Relaxed structures: GaAlP2

In GaAlP2, one P atom in 18 (next to 1 Al and 3 Ga) was replaced by N or S. All runs used one cell of 36 atoms, in which the atoms and the lattice relaxed.

N substituting for P (next to 1 Al and 3 Ga) in GaAlP2 (P3m1), 1 in 18, relaxed in r2SCAN (VASP):
{"group": "R3m", "cell": {"a": 11.443, "c": 18.83}, "sites": [["Al", "3a", 0, 0, 0.1676], ["Al", "3a", 0, 0, 0.4996], ["Al", "3a", 0, 0, 0.8138], ["Al", "18c", 0.0014, 0.3345, 0.168], ["Ga", "9b", 0.1972, 0.0986, 0.6725], ["Ga", "9b", 0.2192, 0.1096, 0.9975], ["Ga", "9b", 0.222, 0.111, 0.3331], ["N", "3a", 0, 0, 0.7102], ["P", "3a", 0, 0, 0.0423], ["P", "3a", 0, 0, 0.3754], ["P", "9b", 0.2158, 0.1079, 0.8709], ["P", "9b", 0.2184, 0.1092, 0.5458], ["P", "9b", 0.2221, 0.4442, 0.8755], ["P", "18c", 0.0016, 0.3302, 0.7088]]}

N substituting for P (next to 1 Al and 3 Ga) in GaAlP2 (P3m1), 1 in 18, relaxed in PBEsol (VASP):
{"group": "R3m", "cell": {"a": 11.424, "c": 18.8}, "sites": [["Al", "3a", 0, 0, 0.1676], ["Al", "3a", 0, 0, 0.4994], ["Al", "3a", 0, 0, 0.8134], ["Al", "18c", 0.0016, 0.3347, 0.168], ["Ga", "9b", 0.1968, 0.0984, 0.6729], ["Ga", "9b", 0.2193, 0.1097, 0.9974], ["Ga", "9b", 0.2221, 0.1111, 0.3332], ["N", "3a", 0, 0, 0.7096], ["P", "3a", 0, 0, 0.0421], ["P", "3a", 0, 0, 0.3751], ["P", "9b", 0.2153, 0.1076, 0.8709], ["P", "9b", 0.2183, 0.1092, 0.5464], ["P", "9b", 0.222, 0.444, 0.8757], ["P", "18c", 0.0015, 0.3301, 0.7086]]}

S substituting for P (next to 1 Al and 3 Ga) in GaAlP2 (P3m1), 1 in 18, relaxed in r2SCAN (VASP):
{"group": "R3m", "cell": {"a": 11.58, "c": 18.992}, "sites": [["Al", "3a", 0, 0, 0.1668], ["Al", "3a", 0, 0, 0.5005], ["Al", "3a", 0, 0, 0.834], ["Al", "18c", 0.0007, 0.3338, 0.834], ["Ga", "9b", 0.2173, 0.4346, 0.3327], ["Ga", "9b", 0.2208, 0.1104, 0.999], ["Ga", "9b", 0.2218, 0.1109, 0.3334], ["P", "3a", 0, 0, 0.042], ["P", "3a", 0, 0, 0.376], ["P", "9b", 0.2217, 0.1109, 0.5421], ["P", "9b", 0.2217, 0.1109, 0.2086], ["P", "9b", 0.2219, 0.1109, 0.8737], ["P", "18c", 0.0016, 0.3349, 0.7092], ["S", "3a", 0, 0, 0.7093]]}

S substituting for P (next to 1 Al and 3 Ga) in GaAlP2 (P3m1), 1 in 18, relaxed in PBEsol (VASP):
{"group": "R3m", "cell": {"a": 11.564, "c": 18.955}, "sites": [["Al", "3a", 0, 0, 0.1667], ["Al", "3a", 0, 0, 0.5005], ["Al", "3a", 0, 0, 0.8337], ["Al", "18c", 0.0001, 0.3326, 0.1674], ["Ga", "9b", 0.2174, 0.4348, 0.3331], ["Ga", "9b", 0.2206, 0.1103, 0.9988], ["Ga", "9b", 0.2216, 0.1108, 0.3334], ["P", "3a", 0, 0, 0.0416], ["P", "3a", 0, 0, 0.3758], ["P", "9b", 0.2216, 0.1108, 0.5425], ["P", "9b", 0.2216, 0.1108, 0.2088], ["P", "9b", 0.222, 0.111, 0.8737], ["P", "18c", 0.0001, 0.3315, 0.0423], ["S", "3a", 0, 0, 0.7087]]}
